Relaxed structures: AgZn2AlS4

In AgZn2AlS4, a fraction x of the S atoms was replaced by O. Every composition used one cell of 8 atoms with 4 of these sites, and the atoms and the lattice relaxed.

AgZn2AlS4 (I-42m), relaxed in LDA (VASP):
{"group": "I-42m", "cell": {"a": 5.418, "c": 10.579}, "sites": [["Ag", "2a", 0, 0, 0], ["Al", "2b", 0, 0, 0.5], ["S", "8i", 0.2336, 0.2336, 0.6288], ["Zn", "4d", 0, 0.5, 0.25]]}

AgZn2AlS3O (Cm), relaxed in PBEsol (our DFT code):
{"group": "Cm", "cell": {"a": 7.551, "b": 7.453, "c": 6.204, "beta": 125.71}, "sites": [["Ag", "2a", 0.0316, 0, 0.0204], ["Al", "2a", 0.4841, 0, 0.0264], ["O", "2a", 0.4227, 0, 0.2627], ["S", "2a", 0.3518, 0.5, 0.2535], ["S", "4b", 0.365, 0.2328, 0.7404], ["Zn", "4b", 0.4899, 0.2249, 0.4781]]}

AgZn2AlS3O (Cm), relaxed in r2SCAN+D4 (our DFT code):
{"group": "Cm", "cell": {"a": 7.636, "b": 7.472, "c": 6.157, "beta": 125.78}, "sites": [["Ag", "2a", 0.0442, 0, 0.027], ["Al", "2a", 0.4854, 0, 0.0265], ["O", "2a", 0.4268, 0, 0.2646], ["S", "2a", 0.3466, 0.5, 0.2479], ["S", "4b", 0.3605, 0.2315, 0.739], ["Zn", "4b", 0.488, 0.226, 0.4779]]}

AgZn2AlS3O (Cm), relaxed in LDA (CP2K):
{"group": "Cm", "cell": {"a": 7.473, "b": 7.369, "c": 6.153, "beta": 125.6}, "sites": [["Ag", "2a", 0.0394, 0, 0.0258], ["Al", "2a", 0.4828, 0, 0.0244], ["O", "2a", 0.4236, 0, 0.2631], ["S", "2a", 0.351, 0.5, 0.2504], ["S", "4b", 0.3636, 0.2341, 0.7405], ["Zn", "4b", 0.488, 0.2257, 0.4777]]}

AgZn2AlS2O2 (Fmm2), relaxed in PBEsol (our DFT code):
{"group": "Fmm2", "cell": {"a": 7.16, "b": 7.505, "c": 9.308}, "sites": [["Ag", "4a", 0, 0, 0.9659], ["Al", "4a", 0, 0, 0.4738], ["O", "8c", 0, 0.1992, 0.3717], ["S", "8d", 0.2363, 0, 0.633], ["Zn", "8b", 0.25, 0.25, 0.2755]]}

AgZn2AlS2O2 (Fmm2), relaxed in LDA (VASP):
{"group": "Fmm2", "cell": {"a": 7.07, "b": 7.402, "c": 9.268}, "sites": [["Ag", "4a", 0, 0, 0.9627], ["Al", "4a", 0, 0, 0.4754], ["O", "8c", 0, 0.2006, 0.3723], ["S", "8d", 0.2385, 0, 0.6329], ["Zn", "8b", 0.25, 0.25, 0.2758]]}

AgZn2AlS2O2 (Fmm2), relaxed in r2SCAN+D4 (our DFT code):
{"group": "Fmm2", "cell": {"a": 7.176, "b": 7.545, "c": 9.258}, "sites": [["Ag", "4a", 0, 0, 0.9614], ["Al", "4a", 0, 0, 0.4743], ["O", "8c", 0, 0.1969, 0.3722], ["S", "8d", 0.2352, 0, 0.6336], ["Zn", "8b", 0.25, 0.25, 0.2763]]}

AgZn2AlSO3 (Cm), relaxed in PBEsol (our DFT code):
{"group": "Cm", "cell": {"a": 6.972, "b": 7.153, "c": 5.407, "beta": 125.68}, "sites": [["Ag", "2a", 0.0174, 0, 0.954], ["Al", "2a", 0.4565, 0, 0.9754], ["O", "2a", 0.4253, 0, 0.2786], ["O", "4b", 0.3571, 0.2016, 0.7416], ["S", "2a", 0.3547, 0.5, 0.2492], ["Zn", "4b", 0.0159, 0.2708, 0.5298]]}

AgZn2AlSO3 (Cm), relaxed in r2SCAN+D4 (our DFT code):
{"group": "Cm", "cell": {"a": 7.024, "b": 7.201, "c": 5.355, "beta": 126.15}, "sites": [["Ag", "2a", 0.0183, 0, 0.9526], ["Al", "2a", 0.4571, 0, 0.9747], ["O", "2a", 0.4277, 0, 0.2799], ["O", "4b", 0.3556, 0.1996, 0.7404], ["S", "2a", 0.3521, 0.5, 0.2495], ["Zn", "4b", 0.0168, 0.2715, 0.5312]]}

AgZn2AlSO3 (Cm), relaxed in LDA (CP2K):
{"group": "Cm", "cell": {"a": 6.914, "b": 7.063, "c": 5.363, "beta": 125.63}, "sites": [["Ag", "2a", 0.0203, 0, 0.9523], ["Al", "2a", 0.4566, 0, 0.9766], ["O", "2a", 0.4255, 0, 0.2793], ["O", "4b", 0.3567, 0.2019, 0.7424], ["S", "2a", 0.3535, 0.5, 0.2452], ["Zn", "4b", 0.0153, 0.2696, 0.5308]]}

AgZn2AlO4 (I-42m), relaxed in LDA (VASP):
{"group": "I-42m", "cell": {"a": 4.711, "c": 8.435}, "sites": [["Ag", "2a", 0, 0, 0], ["Al", "2b", 0, 0, 0.5], ["O", "8i", 0.2058, 0.2058, 0.6314], ["Zn", "4d", 0, 0.5, 0.25]]}

AgZn2AlO4 (I-42m), relaxed in r2SCAN+D4 (our DFT code):
{"group": "I-42m", "cell": {"a": 4.809, "c": 8.298}, "sites": [["Ag", "2a", 0, 0, 0], ["Al", "2b", 0, 0, 0.5], ["O", "8i", 0.2027, 0.2027, 0.6323], ["Zn", "4d", 0, 0.5, 0.25]]}
